Crystal record: Cu4Al3Sn3 (P3m1)

Cu4Al3Sn3 was derived from Au4In3Sn3 (P3m1) by replacing Au by Cu, then replacing In by Al.

How was it computed?
r2SCAN: meta-GGA DFT (VASP), gave the structure
MACE-MPA-0: machine-learned potential, relaxed for itself

Computing times, on virtual CPUs of a shared Intel Xeon server
Method | k-points | One run
r2SCAN (VASP) | 9×9×3 | 2.8 min on 6 CPUs
LAK (VASP) | 9×9×3 | 8.8 min on 2 CPUs
MACE-MPA-0 | n/a | under 1 s on 1 CPU
One run is the wall time to compute the 10-atom cell from scratch, at fixed geometry with those k-points, plus any analysis of its bands, orbitals and charges, which differs between methods.

In a related crystal, the density of states at E_F still moved on a denser k-mesh. Optical values are for the mean permittivity over polarisations, from direct transitions, broadened by 0.1 eV or more, and lack excitons, local fields and phonons. They have a k-mesh of their own (12×12×4), which can leave them a few per cent off. Free electrons have Gaussian fillings of 0.2 eV here, and an assumed damping of 0.1 eV. In tests on known metals, the reflectance of orange or red light was typically 5 points off, but up to 30 in coloured ones such as copper and gold. In tests on known crystals, the index and extinction at 193 nm were typically 0.1 off, and at times 0.6. The density of states is a broadened average over interpolated bands, and can be 20% or more from the value at the Fermi level itself.

Where are the atoms?
The crystal is trigonal (P3m1). Its primitive cell in extended XYZ format, in Å:
10
Lattice="4.1237 0 0 -2.0619 3.5713 0 0 0 12.0633" pbc="T T T"
Al 0 0 5.215
Al 0 0 9.544
Al 0 2.381 11.097
Sn 0 2.381 3.567
Sn 2.062 1.19 1.047
Sn 2.062 1.19 7.419
Cu 0 0 11.99
Cu 0 0 2.502
Cu 0 2.381 6.145
Cu 0 2.381 8.661

What does the calculation predict?
Property | r2SCAN | MACE-MPA-0
Formation energy (eV/atom) | −0.032 | −0.036
Volume per atom (Å³) | 17.77 | 18.53
Reflectance at 589 nm (%) | 68.7 | n/a
Refractive index at 589 nm | 3.07 | n/a
Extinction coefficient at 193 nm | 2.08 | n/a
Bulk modulus (GPa) | n/a | 74
Density of states at E_F (states/eV per atom) | 0.26 | n/a

It has no band gap in r2SCAN.

What is known of its stability?
At 0 K, MACE-MPA-0 finds no imaginary vibration in a supercell of 40 atoms.